Tetragonal Zr4Cu4SiGe3As4 from first principles

Zr4Cu4SiGe3As4 was built from ZrCuGeAs (P4/nmm) by replacing 25% of the Ge by Si in an ordered pattern.

We optimised the atoms and lattice with plane-wave r2SCAN in VASP, keeping the symmetry. For comparison we relaxed it with PBEsol (GPAW), the machine-learned potential PET-OMat-S and SOGGA (VASP).

Computing times, on virtual CPUs of a shared Intel Xeon server
Method | k-points | One run
r2SCAN (VASP) | 6×6×6 | not given
PBEsol (GPAW) | 6×6×6 | 4 min on 8 CPUs
SOGGA (VASP) | 6×6×6 | not given
HSE06 (VASP) | 6×6×6 | not given
PET-OMat-S | n/a | under 1 s on 1 CPU
One run is the wall time to compute the 16-atom cell from scratch, at fixed geometry with those k-points, plus any analysis of its bands, orbitals and charges, which differs between methods. HSE06 (VASP) takes its exact exchange from every second k-point along each axis.

SOGGA is a GGA for solids, which keeps the gradient expansion to second order.

Property | Method and value
Formation energy (eV/atom) | r2SCAN gives −0.671, PBEsol gives −0.673, PET-OMat-S gives −0.599, SOGGA gives −0.707
Volume per atom (Å³) | r2SCAN gives 16.55, PBEsol gives 16.10, PET-OMat-S gives 16.67, SOGGA gives 15.90
Bulk modulus (GPa) | PET-OMat-S gives 118

It has no band gap in r2SCAN. It has none in HSE06 either.

At 0 K, PET-OMat-S finds no imaginary vibration in a supercell of 64 atoms.

data_Zr4Cu4SiGe3As4
_symmetry_space_group_name_H-M 'I-42m'
_symmetry_Int_Tables_number 121
_cell_length_a 5.224
_cell_length_b 5.224
_cell_length_c 19.399
_cell_angle_alpha 90
_cell_angle_beta 90
_cell_angle_gamma 90
loop_
_atom_site_label
_atom_site_fract_x
_atom_site_fract_y
_atom_site_fract_z
Cu1 0 0 0.2497
Cu2 0 0.5 0.25
Si1 0 0 0
Ge1 0 0 0.5
Ge2 0 0.5 0
As1 0.2492 0.2492 0.3373
Zr1 0.2479 0.2479 0.1123